Relaxed structures: CoCuSi4

Films of CoCuSi4 with (11-20) faces were cut to different thicknesses. Each has the bulk's composition, and bare surfaces. Indices refer to the conventional cell of the ordered crystal (R-3m). On the cubic axes of the simpler crystal in which Co and Cu aren't told apart, (11-20) is of the type {110}. The in-plane lattice was held at the bulk's, and all atoms relaxed.

CoCuSi4 (R-3m), relaxed in PBEsol (GPAW):
{"group": "R-3m", "cell": {"a": 3.853, "c": 18.822}, "sites": [["Co", "3b", 0, 0, 0.5], ["Cu", "3a", 0, 0, 0], ["Si", "6c", 0, 0, 0.1298], ["Si", "6c", 0, 0, 0.3792]]}

The (11-20) surface of CoCuSi4 (R-3m), 3.9 Å film, relaxed in PBEsol (GPAW):
12
Lattice="6.6572 -0.0002 0 -2.2298 6.2901 0 0 0 14.9266" pbc="T T F"
Cu -1.115 3.145 6.309
Co 3.329 0 6.493
Si 3.176 2.334 6.521
Si 1.251 3.956 6.521
Si 5.548 0.672 6.638
Si -1.12 5.618 6.638
Si -0.005 2.473 8.288
Si 4.433 3.817 8.288
Si 2.366 0.811 8.406
Co 2.214 3.145 8.434
Si 2.061 5.479 8.406
Cu 0 0 8.618

The (11-20) surface of CoCuSi4 (R-3m), 5.8 Å film, relaxed in PBEsol (GPAW):
18
Lattice="6.6572 -0.0002 0 -2.2298 6.2901 0 0 0 16.8532" pbc="T T F"
Si 5.558 0.678 6.413
Cu -1.115 3.145 6.446
Si -1.131 5.612 6.413
Si 3.208 2.343 6.476
Si 1.219 3.947 6.476
Co 3.329 0 6.585
Cu 0 0 8.427
Si 2.302 0.818 8.427
Si 0.047 2.395 8.427
Co 2.214 3.145 8.427
Si 4.38 3.895 8.427
Si 2.125 5.472 8.427
Co 3.329 0 10.268
Si 5.558 0.678 10.44
Si 3.208 2.343 10.378
Cu -1.115 3.145 10.408
Si 1.219 3.947 10.378
Si -1.131 5.612 10.44

The (11-20) surface of CoCuSi4 (R-3m), 7.7 Å film, relaxed in PBEsol (GPAW):
24
Lattice="6.6572 -0.0002 0 -2.2298 6.2901 0 0 0 18.7798" pbc="T T F"
Cu -1.115 3.145 6.354
Si 5.567 0.669 6.546
Si 3.193 2.344 6.478
Si 1.234 3.946 6.478
Si -1.14 5.62 6.546
Co 3.329 0 6.572
Si 0.082 2.383 8.26
Si 4.346 3.907 8.26
Si 2.317 0.817 8.407
Si 2.11 5.473 8.407
Co 2.214 3.145 8.49
Cu 0 0 8.622
Cu -1.115 3.145 10.158
Co 3.329 0 10.29
Si 3.225 2.328 10.373
Si 1.202 3.962 10.373
Si 5.46 0.762 10.52
Si -1.033 5.528 10.52
Si -0.025 2.475 12.234
Co 2.214 3.145 12.207
Si 4.452 3.814 12.234
Si 2.349 0.801 12.301
Si 2.078 5.489 12.301
Cu 0 0 12.426
